Relaxed structures from a DFT study of interstitial W in Y3Al5O12 (Ia-3d)

They can include metastable forms and reference structures, such as a clean host or a free molecule. Learned potentials proposed many of the starting structures, and made any amorphous part.

A periodic cell (Al20O48WY12, charge +1, net moment 1 μB), relaxed in DD-RSH-CAM:
81
Lattice="6.0052 6.0052 -6.0052 6.0052 6.0052 6.0052 6.0052 -6.0052 -6.0052" pbc="T T T"
O 11.738 0.339 -10.214
Al 10.516 -0.04 -8.991
O 13.205 2.685 -8.731
O 9.393 1.201 -8.437
Al 11.987 3.051 -7.513
O 8.394 3.355 -7.217
O 7.811 -0.378 -6.586
O 11.43 1.806 -6.39
O 12.627 4.215 -6.356
O 6.403 -4.202 -6.266
Al 9.034 4.51 -6.052
Al 9.038 -1.515 -6.017
Al 11.966 0.001 -5.956
Y 9.005 1.502 -6.004
Y 14.995 4.511 -5.993
Al 12.042 5.98 -6
O 6.614 1.791 -5.657
O 7.817 5.728 -5.68
O 10.204 -0.36 -5.374
O 13.795 6.375 -5.405
O 8.613 -2.74 -4.806
O 14.407 2.653 -4.794
O 9.593 3.387 -4.808
Y 5.758 -2.665 -4.509
Al 6.007 2.983 -4.522
Y 12.017 3.001 -4.504
W 7.505 7.43 -4.423
O 6.384 -0.51 -4.228
O 12.363 0.605 -4.226
O 11.627 5.435 -4.203
O 8.659 1.223 -3.608
O 15.367 4.807 -3.635
O 4.799 2.413 -3.38
O 7.23 3.52 -3.371
O 13.232 8.408 -3.372
O 9.281 7.21 -3.344
Al 15.008 3.046 -3.056
Y 4.505 0.042 -3.043
Al 7.524 0.033 -3
Y 10.511 0.018 -3.02
Al 9.056 2.952 -3.004
Al 10.504 5.988 -2.964
Y 13.513 6.016 -3.013
Al 14.984 9.003 -2.977
Al 9.08 -2.908 -2.923
O 4.717 -2.364 -2.578
O 10.818 2.371 -2.642
O 13.21 3.583 -2.624
Y 7.508 5.624 -2.627
O 2.627 1.225 -2.49
O 8.681 -1.154 -2.418
O 9.468 4.698 -2.369
O 6.379 0.604 -1.798
O 11.658 6.638 -1.805
O 5.549 5.372 -1.697
Y 6.035 2.945 -1.495
Al 11.984 3.014 -1.487
Y 12.032 8.996 -1.509
O 3.62 3.445 -1.301
O 8.421 2.631 -1.2
O 9.585 8.684 -1.17
O 4.294 -0.424 -0.638
O 10.187 0.336 -0.581
O 7.786 6.373 -0.521
O 11.395 4.304 -0.443
Y 3.251 1.506 -0.332
Al 9.002 1.494 0.006
Al 12.018 6.059 -0.044
Al 9.008 7.525 0.018
Y 8.981 4.498 0.057
O 11.436 10.176 0.323
O 5.437 1.78 0.368
O 6.596 4.202 0.371
O 10.216 6.383 0.589
O 9.579 2.636 1.223
Al 6.014 2.997 1.509
O 8.637 4.801 2.399
O 4.83 3.585 2.666
Al 7.492 6.003 2.97
O 6.336 5.421 4.159
Al 5.936 5.925 5.912

A periodic cell (Al20O48WY12), relaxed in DD-RSH-CAM:
81
Lattice="6.0052 6.0052 -6.0052 6.0052 6.0052 6.0052 6.0052 -6.0052 -6.0052" pbc="T T T"
O 11.736 0.305 -10.213
Al 10.521 -0.048 -8.995
O 13.216 2.698 -8.732
O 9.391 1.192 -8.433
Al 11.998 3.052 -7.518
O 8.38 3.35 -7.212
O 7.818 -0.38 -6.581
O 11.437 1.813 -6.387
O 12.641 4.209 -6.352
O 6.312 -4.205 -6.282
Al 9.023 4.515 -6.054
Al 9.058 -1.511 -6.02
Al 11.98 0.006 -5.964
Y 9.008 1.502 -6.005
Y 14.998 4.505 -5.99
Al 12.054 5.975 -6
O 6.618 1.786 -5.653
O 7.805 5.73 -5.698
O 10.214 -0.346 -5.377
O 13.797 6.36 -5.395
O 8.701 -2.726 -4.802
O 14.404 2.651 -4.789
O 9.585 3.385 -4.815
Y 5.699 -2.689 -4.505
Al 6.008 2.983 -4.523
Y 12.013 3.002 -4.505
O 6.388 -0.515 -4.228
O 12.364 0.611 -4.221
O 11.631 5.431 -4.194
O 8.657 1.219 -3.614
O 15.361 4.801 -3.633
O 4.799 2.414 -3.388
O 7.232 3.521 -3.384
O 13.23 8.398 -3.357
O 9.285 7.209 -3.306
Y 4.505 0.032 -3.034
Al 7.527 0.022 -3.004
Y 10.51 0.017 -3.019
Al 9.041 2.961 -3.009
Al 15.008 3.035 -3.047
Al 10.501 5.992 -2.954
Y 13.513 6.008 -3.005
Al 14.973 9.003 -2.972
O 10.806 2.374 -2.657
Y 7.509 5.695 -2.693
O 13.202 3.579 -2.623
O 4.697 -2.38 -2.548
O 2.622 1.226 -2.488
O 8.69 -1.157 -2.42
O 9.465 4.695 -2.381
O 6.392 0.591 -1.795
O 11.666 6.636 -1.798
O 5.551 5.384 -1.694
Y 6.038 2.969 -1.502
Al 11.963 3.018 -1.492
Y 12.028 8.993 -1.502
O 3.625 3.46 -1.312
O 8.42 2.62 -1.208
O 9.593 8.69 -1.158
O 4.315 -0.456 -0.623
O 10.167 0.32 -0.584
O 11.39 4.315 -0.456
O 7.784 6.387 -0.519
Y 3.317 1.502 -0.317
Al 8.989 1.485 0.001
Y 8.979 4.505 0.033
Al 12.018 6.05 -0.032
Al 9.008 7.526 0.019
O 11.428 10.167 0.319
O 5.488 1.778 0.381
O 6.596 4.21 0.382
O 10.217 6.391 0.589
O 9.529 2.623 1.225
W 1.503 1.501 1.501
Al 6.028 3.002 1.519
O 8.624 4.798 2.412
O 4.848 3.586 2.682
Al 7.488 6.007 2.98
Al 3.081 3.081 3.081
O 6.325 5.423 4.16
Al 5.928 5.928 5.927

A periodic cell (Al20O48WY12, charge +2), relaxed in DD-RSH-CAM:
81
Lattice="6.0052 6.0052 -6.0052 6.0052 6.0052 6.0052 6.0052 -6.0052 -6.0052" pbc="T T T"
O 11.761 0.563 -10.308
Al 10.887 -0.902 -9.748
O 13.196 2.396 -8.64
W 11.123 1.379 -8.538
O 9.154 1.363 -8.289
Al 12.158 3.242 -7.478
O 8.331 3.456 -7.189
O 7.781 -0.398 -6.576
O 11.538 1.802 -6.53
O 6.636 -4.153 -6.402
O 12.659 4.316 -6.287
Al 6.104 -5.89 -6.087
Al 9.051 -1.486 -6.054
Y 8.909 1.508 -5.984
Al 9.045 4.526 -6.006
Y 14.91 4.504 -6.048
O 6.612 1.771 -5.692
O 10.265 -0.313 -5.506
O 7.842 5.676 -5.438
O 13.803 6.429 -5.401
O 5.398 4.259 -5.302
O 8.472 -2.607 -4.796
O 14.357 2.581 -4.827
O 9.658 3.348 -4.831
Y 6.113 -2.874 -4.544
Al 6.105 2.849 -4.467
Y 11.997 3.024 -4.484
O 6.349 -0.568 -4.209
O 12.357 0.6 -4.186
O 11.671 5.443 -4.211
O 15.248 4.692 -3.734
O 8.655 1.186 -3.605
O 9.419 7.239 -3.578
O 4.814 2.431 -3.362
O 7.309 3.5 -3.39
O 13.142 8.505 -3.365
Y 4.495 0.036 -2.998
Al 7.497 0.014 -3.004
Y 10.484 0.003 -2.984
Al 9.06 2.982 -2.992
Al 14.94 2.954 -3.015
Y 7.624 5.939 -3.025
Al 10.561 6.024 -2.999
Y 13.569 5.999 -2.998
O 13.19 3.592 -2.664
O 4.799 -2.449 -2.576
O 10.806 2.382 -2.64
O 8.587 -1.227 -2.4
O 2.631 1.208 -2.414
O 9.44 4.785 -2.422
O 5.642 5.207 -2.159
O 6.373 0.614 -1.795
O 11.679 6.625 -1.795
Y 6.059 2.976 -1.499
Al 11.995 3.028 -1.519
Y 11.996 9.011 -1.514
O 3.575 3.36 -1.252
O 8.47 2.639 -1.187
O 9.609 8.665 -1.205
O 4.251 -0.348 -0.6
O 7.786 6.327 -0.607
O 10.245 0.334 -0.539
O 11.391 4.23 -0.388
Al 6.012 0.078 0.046
Y 3.047 1.528 -0.002
Al 9.044 1.509 0.041
Y 9.047 4.492 0.001
Al 11.997 5.996 -0.041
Al 8.999 7.492 -0.021
Al 6.068 6.002 0.112
O 6.566 4.24 0.337
O 5.398 1.834 0.363
O 10.221 6.377 0.576
O 9.61 2.631 1.282
Al 5.955 3.055 1.491
O 8.631 4.822 2.413
O 4.777 3.664 2.645
Al 3.049 3.009 2.98
Al 8.85 3.087 3.021
Al 7.495 6.014 3.024
O 6.353 5.416 4.239

A periodic cell (Al20O48WY12, charge +3, net moment 1 μB), relaxed in DD-RSH-CAM:
81
Lattice="6.0052 6.0052 -6.0052 6.0052 6.0052 6.0052 6.0052 -6.0052 -6.0052" pbc="T T T"
O 11.779 0.83 -10.209
O 13.227 2.39 -8.641
W 11.257 1.532 -8.391
Al 10.067 -0.917 -8.254
O 9.393 0.711 -8.109
Al 12.686 3.855 -7.874
O 9.61 -2.337 -7.273
O 8.513 3.336 -7.297
O 6.629 -4.19 -6.474
O 7.715 -0.402 -6.488
O 11.431 1.684 -6.461
O 12.697 4.328 -6.251
Al 9.065 4.494 -6.068
Al 6.028 -5.958 -6.025
Al 8.941 -1.464 -5.864
Y 8.902 1.489 -5.942
Y 15.084 4.535 -5.888
Al 11.995 6.055 -5.946
O 6.583 1.846 -5.648
O 7.827 5.629 -5.478
O 10.204 -0.364 -5.366
O 13.812 6.44 -5.356
O 14.369 2.551 -4.867
O 8.431 -2.708 -4.788
O 9.608 3.357 -4.84
Y 6.095 -2.917 -4.678
Y 11.967 2.985 -4.627
Al 5.995 3.038 -4.491
O 6.338 -0.518 -4.249
O 12.361 0.589 -4.203
O 11.614 5.438 -4.227
O 15.262 4.638 -3.674
O 8.673 1.213 -3.605
O 9.369 7.174 -3.608
O 7.248 3.565 -3.367
O 13.217 8.46 -3.358
O 4.794 2.452 -3.323
Al 14.867 2.9 -3.155
Y 4.497 0.108 -3.068
Al 7.467 0.121 -3.087
Y 7.54 5.887 -3.107
Y 13.447 6.026 -3.079
Y 10.53 0.03 -3.004
Al 9.062 3.007 -3.025
Al 10.509 5.993 -2.998
Al 9.062 8.898 -3.034
O 5.067 -2.317 -2.65
O 10.79 2.372 -2.706
O 13.167 3.574 -2.738
O 8.276 -1.304 -2.402
O 2.63 1.256 -2.392
O 9.403 4.761 -2.426
O 6.371 0.585 -1.802
O 5.678 5.42 -1.808
O 11.65 6.632 -1.82
Al 11.982 3.007 -1.594
Y 6.189 2.883 -1.471
Y 11.986 9.039 -1.483
O 8.462 2.622 -1.195
O 9.584 8.694 -1.234
O 4.237 -0.34 -0.632
O 10.226 0.377 -0.582
O 7.807 6.31 -0.624
O 11.376 4.213 -0.445
Y 9.052 4.526 -0.06
Al 8.985 7.491 -0.087
Y 2.994 1.471 -0.038
Al 11.974 6.042 -0.041
Al 9.045 1.523 0.06
Al 6.068 5.956 0.074
O 5.379 1.819 0.358
O 6.601 4.191 0.366
O 11.434 10.278 0.402
O 10.22 6.401 0.542
O 9.599 2.675 1.3
Al 5.969 3.021 1.509
O 8.662 4.893 2.406
O 4.752 3.621 2.647
Al 8.883 3.202 2.924
Al 7.491 6.053 3.022
O 6.368 5.411 4.205

A periodic cell (Al20O48WY12, charge +4, net moment 2 μB), relaxed in HSE06:
81
Lattice="6.0052 6.0052 -6.0052 6.0052 6.0052 6.0052 6.0052 -6.0052 -6.0052" pbc="T T T"
O 11.67 0.763 -10.181
Al 10.834 -0.724 -9.657
O 13.159 2.419 -8.619
O 9.472 1.297 -8.452
W 11.35 1.541 -8.196
Al 12.611 4.062 -7.909
O 8.415 3.349 -7.232
O 7.813 -0.357 -6.628
O 6.612 -4.214 -6.435
O 11.363 1.645 -6.309
O 12.698 4.219 -6.216
Al 9.02 -1.522 -6.038
Al 9.036 4.485 -6.019
Y 8.945 1.491 -5.93
Y 14.947 4.466 -5.933
Al 12.002 5.997 -5.9
O 6.607 1.808 -5.652
O 10.226 -0.415 -5.374
O 7.793 5.631 -5.415
O 13.807 6.394 -5.369
O 5.377 4.38 -5.194
O 8.413 -2.672 -4.809
O 14.401 2.545 -4.78
O 9.61 3.354 -4.787
Y 6.051 -2.919 -4.691
Y 12.001 2.982 -4.528
Al 6.072 2.91 -4.438
O 6.353 -0.61 -4.301
O 11.681 5.389 -4.171
O 12.357 0.552 -4.124
O 15.252 4.696 -3.659
O 8.669 1.202 -3.636
O 9.406 7.185 -3.59
O 13.194 8.402 -3.356
O 4.837 2.355 -3.316
O 7.259 3.565 -3.321
Al 7.494 0.066 -3.164
Y 4.443 0.052 -3.08
Y 7.672 5.866 -3.078
Al 9.071 8.938 -3.052
Y 10.503 -0.026 -2.975
Al 14.934 2.929 -2.988
Al 9.059 2.976 -2.98
Al 10.568 5.989 -2.974
Y 13.561 5.99 -2.992
O 10.784 2.324 -2.653
O 13.202 3.58 -2.671
O 4.977 -2.404 -2.59
O 8.351 -1.334 -2.423
O 2.62 1.177 -2.36
O 9.438 4.759 -2.379
O 5.599 5.42 -2.027
O 6.357 0.213 -1.836
O 11.678 6.652 -1.793
Al 11.992 2.987 -1.573
Y 6.016 2.991 -1.459
Y 12.023 8.974 -1.518
O 8.395 2.582 -1.214
O 3.623 3.351 -1.241
O 9.605 8.677 -1.208
O 4.238 -0.38 -0.576
O 10.225 0.296 -0.565
O 7.735 6.327 -0.621
O 11.4 4.219 -0.455
Al 12.069 0.065 -0.069
Al 11.987 6.001 -0.072
Y 3.039 1.48 -0.031
Al 9.026 1.49 0.027
Y 9.02 4.484 -0.032
Al 8.973 7.478 -0.037
Al 6.039 5.919 0.199
O 5.423 1.77 0.335
O 6.59 4.184 0.364
O 10.208 6.356 0.555
O 9.626 2.673 1.222
Al 5.978 2.975 1.505
O 8.643 4.794 2.413
O 4.775 3.612 2.646
Al 8.901 3.056 2.958
Al 7.495 5.963 3.075
O 6.345 5.315 4.269

A periodic cell (Al20O48WY12, charge +4, net moment 2 μB), relaxed in DD-RSH-CAM:
81
Lattice="6.0052 6.0052 -6.0052 6.0052 6.0052 6.0052 6.0052 -6.0052 -6.0052" pbc="T T T"
O 11.665 0.776 -10.185
Al 10.828 -0.705 -9.675
O 13.157 2.411 -8.616
O 9.476 1.321 -8.461
W 11.352 1.544 -8.194
Al 12.621 4.051 -7.901
O 8.422 3.351 -7.231
O 7.819 -0.355 -6.619
O 6.597 -4.211 -6.441
O 11.368 1.621 -6.307
O 12.698 4.221 -6.215
Al 9.02 -1.52 -6.034
Al 9.033 4.483 -6.019
Y 8.94 1.491 -5.92
Y 14.943 4.465 -5.927
Al 12.002 5.996 -5.901
O 6.592 1.823 -5.653
O 10.225 -0.419 -5.375
O 7.793 5.636 -5.428
O 13.809 6.393 -5.382
O 5.389 4.393 -5.168
O 8.423 -2.677 -4.812
O 14.416 2.546 -4.781
O 9.593 3.351 -4.789
Y 6.061 -2.912 -4.694
Y 11.998 2.984 -4.533
Al 6.071 2.916 -4.432
O 6.355 -0.591 -4.316
O 11.687 5.407 -4.17
O 12.357 0.539 -4.106
O 15.258 4.697 -3.657
O 8.665 1.187 -3.618
O 9.408 7.181 -3.576
O 13.185 8.415 -3.358
O 4.846 2.36 -3.311
O 7.265 3.547 -3.32
Al 7.489 0.049 -3.164
Y 4.449 0.051 -3.088
Y 7.677 5.854 -3.099
Al 9.071 8.928 -3.05
Y 10.505 -0.024 -2.971
Al 14.932 2.929 -2.988
Al 9.056 2.971 -2.978
Al 10.57 5.989 -2.974
Y 13.565 5.988 -2.993
O 10.784 2.339 -2.659
O 13.201 3.564 -2.678
O 5.01 -2.407 -2.6
O 8.332 -1.352 -2.436
O 2.627 1.177 -2.37
O 9.438 4.761 -2.395
O 5.609 5.427 -2.069
O 6.352 0.169 -1.845
O 11.683 6.638 -1.794
Al 11.991 2.988 -1.578
Y 6.008 3.02 -1.46
Y 12.022 8.967 -1.523
O 8.409 2.589 -1.211
O 3.606 3.355 -1.239
O 9.592 8.675 -1.204
O 10.221 0.299 -0.551
O 7.734 6.322 -0.593
O 4.236 -0.382 -0.548
O 11.415 4.217 -0.459
Al 12.067 0.076 -0.072
Al 11.988 6.002 -0.075
Y 3.045 1.48 -0.038
Al 9.021 1.492 0.027
Y 9.024 4.486 -0.039
Al 8.972 7.477 -0.034
Al 6.043 5.924 0.23
O 5.439 1.775 0.324
O 6.568 4.191 0.37
O 10.207 6.353 0.541
O 9.603 2.681 1.219
Al 5.972 2.975 1.501
O 8.644 4.794 2.437
O 4.772 3.594 2.648
Al 8.884 3.056 2.954
Al 7.5 5.963 3.086
O 6.343 5.328 4.274

A periodic cell (Al20O48WY12, charge +5, atomic moments summing to 0.9 μB), relaxed in r2SCAN:
81
Lattice="6.0052 6.0052 -6.0052 6.0052 6.0052 6.0052 6.0052 -6.0052 -6.0052" pbc="T T T"
Al 11.918 0.081 -11.915
O 11.66 0.605 -10.169
Al 10.526 -0.082 -9.005
Al 9.045 -2.952 -8.9
O 13.231 2.447 -8.606
O 9.39 1.151 -8.419
Al 11.958 3.035 -7.522
O 8.194 3.465 -6.857
O 7.83 -0.385 -6.658
O 11.375 1.775 -6.442
O 12.6 4.232 -6.38
O 6.652 -4.224 -6.319
Al 9.008 -1.514 -5.994
Al 6.081 -0.058 -6.045
Al 11.958 -0.04 -6.035
Y 9.106 1.409 -6.026
Y 15.034 4.495 -6.015
O 6.566 1.722 -5.609
O 7.816 5.689 -5.495
O 10.237 -0.415 -5.413
O 13.855 6.366 -5.367
Al 8.234 4.056 -5.114
O 8.429 -2.608 -4.744
O 9.67 3.251 -4.68
Y 6.075 -2.98 -4.523
Al 5.866 2.929 -4.539
Y 11.893 3.061 -4.536
O 12.253 0.672 -4.311
O 11.604 5.415 -4.284
O 6.487 -0.649 -4.229
O 7.271 3.633 -3.662
O 8.72 1.157 -3.593
O 15.405 4.719 -3.637
O 9.38 7.24 -3.562
O 4.783 2.378 -3.303
O 13.336 8.481 -3.321
Y 4.74 0.076 -3.151
Al 15.144 8.761 -3.207
Al 9.034 -2.949 -2.989
Al 7.606 -0.046 -2.984
Y 10.599 -0.038 -3.001
Y 13.507 5.937 -3.007
Al 10.501 5.974 -3.033
Al 9.141 2.852 -2.917
Y 7.484 6.179 -2.847
O 4.694 -2.419 -2.672
O 13.256 3.578 -2.694
O 10.858 2.343 -2.556
O 2.566 1.189 -2.385
O 9.329 4.768 -2.445
O 8.715 -1.23 -2.338
O 6.431 0.575 -1.784
O 5.666 5.328 -1.791
O 11.636 6.571 -1.814
W 2.317 -0.725 -1.591
Y 6.051 2.993 -1.471
Al 12.1 2.966 -1.494
Y 11.939 8.857 -1.512
O 8.372 2.593 -1.27
O 3.628 3.335 -1.164
O 9.654 8.658 -1.224
O 4.015 -0.352 -0.898
O 10.234 0.336 -0.608
O 7.826 6.355 -0.53
O 11.463 4.209 -0.402
Y 9.099 4.456 -0.156
Al 9.017 1.472 -0.061
Al 9.131 7.46 -0.132
Al 6.141 0.021 0.014
Y 3.138 1.575 0.195
O 11.423 10.212 0.346
O 5.474 1.773 0.383
O 6.685 4.22 0.365
O 10.259 6.322 0.594
O 9.649 2.64 1.1
O 8.433 8.303 1.29
Al 6.093 3.031 1.518
Al 7.894 6.716 2.057
O 8.606 5.025 2.469
O 4.851 3.6 2.641
O 6.479 5.424 4.324

A periodic cell (Al20O48WY12, charge +1, atomic moments summing to 1.1 μB), relaxed in r2SCAN:
81
Lattice="6.0052 6.0052 -6.0052 6.0052 6.0052 6.0052 6.0052 -6.0052 -6.0052" pbc="T T T"
O 11.734 0.436 -10.22
Al 10.522 -0.015 -8.998
O 13.222 2.571 -8.729
O 9.392 1.212 -8.409
Al 11.998 3.021 -7.518
O 8.361 3.367 -7.202
O 7.795 -0.385 -6.596
O 11.412 1.793 -6.388
O 12.654 4.198 -6.375
O 6.369 -4.205 -6.303
Al 9.035 -1.501 -6.024
Al 11.966 0.005 -5.952
Y 9 1.502 -5.997
Al 9.028 4.506 -6.034
Y 14.995 4.506 -5.989
Al 12.06 5.96 -6.005
O 6.619 1.78 -5.633
O 7.79 5.71 -5.621
O 10.205 -0.362 -5.358
O 13.786 6.362 -5.385
O 8.621 -2.708 -4.787
O 14.393 2.65 -4.779
O 9.599 3.39 -4.792
Y 5.676 -2.747 -4.499
Al 6.008 2.994 -4.513
Y 12.011 3 -4.505
O 6.387 -0.571 -4.233
O 12.361 0.622 -4.217
O 11.623 5.405 -4.211
O 8.635 1.226 -3.616
O 15.385 4.814 -3.648
O 4.796 2.404 -3.381
O 7.235 3.578 -3.384
O 9.305 7.211 -3.361
O 13.225 8.388 -3.354
Y 4.51 0.025 -3.055
Al 15.014 3.052 -3.054
Al 7.515 0.012 -3.005
Y 10.501 0.021 -3.012
Al 9.035 2.972 -3.004
Al 10.508 5.978 -2.964
Y 13.514 6.011 -3.003
Al 14.961 9.005 -2.959
Al 9.089 9.085 -2.902
Y 7.502 5.75 -2.667
O 10.8 2.374 -2.641
O 13.22 3.606 -2.616
O 4.702 -2.374 -2.549
O 2.62 1.234 -2.481
O 8.66 -1.182 -2.399
O 9.444 4.713 -2.354
O 6.383 0.602 -1.792
O 11.649 6.637 -1.791
O 5.551 5.38 -1.7
Y 6.056 2.979 -1.507
Al 11.973 3.032 -1.499
Y 12.021 8.991 -1.494
O 3.644 3.476 -1.309
O 8.395 2.627 -1.213
O 9.613 8.668 -1.162
O 4.311 -0.468 -0.643
O 10.171 0.344 -0.604
O 7.774 6.394 -0.515
Y 3.384 1.505 -0.387
O 11.363 4.298 -0.436
Al 11.912 -0.074 -0.083
Al 8.974 1.487 -0.004
Y 8.969 4.505 0.041
Al 12.013 6.039 -0.027
Al 9.012 7.524 0.034
O 11.407 10.193 0.348
O 5.479 1.772 0.383
O 6.604 4.22 0.385
O 10.221 6.383 0.613
O 9.525 2.615 1.234
W 1.582 1.498 1.426
Al 6.025 3.005 1.522
O 8.624 4.79 2.404
O 4.825 3.602 2.667
Al 7.487 6.005 2.982
O 6.341 5.409 4.182
